Relaxed structures: ScIn2GaN4

A uniaxial stress strained ScIn2GaN4 along [001]. Positive strain is tensile. Indices refer to the conventional cell of the ordered crystal (Cmmm). On the tetragonal axes of the simpler crystal in which Sc and Ga aren't told apart, [001] is of the type <001>. The atoms and the rest of the lattice relaxed, so that the only stress is the imposed one.

ScIn2GaN4 (Cmmm), unstable to distortion according to a learned potential, relaxed in PBE (Quantum ESPRESSO):
{"group": "Cmmm", "cell": {"a": 6.447, "b": 12.907, "c": 4.595}, "sites": [["Ga", "4i", 0, 0.1174, 0], ["In", "4f", 0.25, 0.25, 0.5], ["In", "4h", 0.249, 0, 0.5], ["N", "4e", 0.25, 0.25, 0], ["N", "4g", 0.2358, 0, 0], ["N", "4j", 0, 0.1256, 0.5], ["N", "4j", 0, 0.3758, 0.5], ["Sc", "4i", 0, 0.3687, 0]]}

ScIn2GaN4 (Cmmm), +0.75% uniaxial strain along [001], relaxed in PBE (Quantum ESPRESSO):
{"group": "Cmmm", "cell": {"a": 6.432, "b": 12.878, "c": 4.63}, "sites": [["Ga", "4i", 0, 0.1175, 0], ["In", "4f", 0.25, 0.25, 0.5], ["In", "4h", 0.2489, 0, 0.5], ["N", "4e", 0.25, 0.25, 0], ["N", "4g", 0.2361, 0, 0], ["N", "4j", 0, 0.1256, 0.5], ["N", "4j", 0, 0.3758, 0.5], ["Sc", "4i", 0, 0.3689, 0]]}

ScIn2GaN4 (Cmmm), +1.5% uniaxial strain along [001], relaxed in PBE (Quantum ESPRESSO):
{"group": "Cmmm", "cell": {"a": 6.417, "b": 12.85, "c": 4.664}, "sites": [["Ga", "4i", 0, 0.1178, 0], ["In", "4f", 0.25, 0.25, 0.5], ["In", "4h", 0.2488, 0, 0.5], ["N", "4e", 0.25, 0.25, 0], ["N", "4g", 0.2363, 0, 0], ["N", "4j", 0, 0.1256, 0.5], ["N", "4j", 0, 0.3757, 0.5], ["Sc", "4i", 0, 0.3691, 0]]}

ScIn2GaN4 (Cmmm), +2.25% uniaxial strain along [001], relaxed in PBE (Quantum ESPRESSO):
{"group": "Cmmm", "cell": {"a": 6.403, "b": 12.824, "c": 4.699}, "sites": [["Ga", "4i", 0, 0.1179, 0], ["In", "4f", 0.25, 0.25, 0.5], ["In", "4h", 0.2487, 0, 0.5], ["N", "4e", 0.25, 0.25, 0], ["N", "4g", 0.2366, 0, 0], ["N", "4j", 0, 0.1255, 0.5], ["N", "4j", 0, 0.3757, 0.5], ["Sc", "4i", 0, 0.3693, 0]]}

ScIn2GaN4 (Cmmm), +2.25% uniaxial strain along [001], other dimensions held, relaxed in PBE (Quantum ESPRESSO):
{"group": "Cmmm", "cell": {"a": 6.447, "b": 12.907, "c": 4.699}, "sites": [["Ga", "4i", 0, 0.117, 0], ["In", "4f", 0.25, 0.25, 0.5], ["In", "4h", 0.2489, 0, 0.5], ["N", "4e", 0.25, 0.25, 0], ["N", "4g", 0.2359, 0, 0], ["N", "4j", 0, 0.1255, 0.5], ["N", "4j", 0, 0.3757, 0.5], ["Sc", "4i", 0, 0.3684, 0]]}
